Relaxed structures: Ta2W

Films of Ta2W with (100) faces were cut to different thicknesses. Each has the bulk's composition, and bare surfaces. The in-plane lattice was held at the bulk's, and all atoms relaxed.

The (100) surface of Ta2W (Fmmm), 4.8 Å film, relaxed in PBEsol (VASP):
9
Lattice="4.6136 0 0 -2.3068 6.8206 0 0 0 16.2225" pbc="T T F"
Ta 0 2.199 6.672
Ta 2.307 4.622 6.672
W 2.307 0 6.809
W 0 0 8.111
Ta 2.307 2.304 8.111
Ta 0 4.517 8.111
W 2.307 0 9.413
Ta 0 2.199 9.55
Ta 2.307 4.622 9.55

The (100) surface of Ta2W (Fmmm), 6.4 Å film, relaxed in PBEsol (VASP):
12
Lattice="4.6136 0 0 -2.3068 6.8206 0 0 0 17.8338" pbc="T T F"
Ta 0 2.203 6.573
Ta 2.307 4.617 6.573
W 2.307 0 6.795
W 0 0 8.055
Ta 2.307 2.268 8.078
Ta 0 4.552 8.078
W 2.307 0 9.779
Ta 0 2.268 9.756
Ta 2.307 4.552 9.756
W 0 0 11.039
Ta 2.307 2.203 11.261
Ta 0 4.617 11.261

The (100) surface of Ta2W (Fmmm), 8.1 Å film, relaxed in PBEsol (VASP):
15
Lattice="4.6136 0 0 -2.3068 6.8206 0 0 0 19.4451" pbc="T T F"
Ta 0 2.152 6.615
Ta 2.307 4.668 6.615
W 2.307 0 6.846
W 0 0 8.12
Ta 2.307 2.29 8.061
Ta 0 4.531 8.061
W 2.307 0 9.723
Ta 0 2.245 9.723
Ta 2.307 4.576 9.723
W 0 0 11.325
Ta 2.307 2.29 11.384
Ta 0 4.531 11.384
W 2.307 0 12.599
Ta 0 2.152 12.83
Ta 2.307 4.668 12.83

The (100) surface of Ta2W (Fmmm), 9.7 Å film, relaxed in PBEsol (VASP):
18
Lattice="4.6136 0 0 -2.3068 6.8206 0 0 0 21.0563" pbc="T T F"
Ta 0 2.134 6.593
Ta 2.307 4.686 6.593
W 2.307 0 6.778
W 0 0 8.115
Ta 2.307 2.27 8.076
Ta 0 4.551 8.076
W 2.307 0 9.723
Ta 0 2.242 9.671
Ta 2.307 4.579 9.671
W 0 0 11.333
Ta 2.307 2.242 11.385
Ta 0 4.579 11.385
W 2.307 0 12.942
Ta 0 2.27 12.98
Ta 2.307 4.551 12.98
W 0 0 14.279
Ta 2.307 2.134 14.464
Ta 0 4.686 14.464
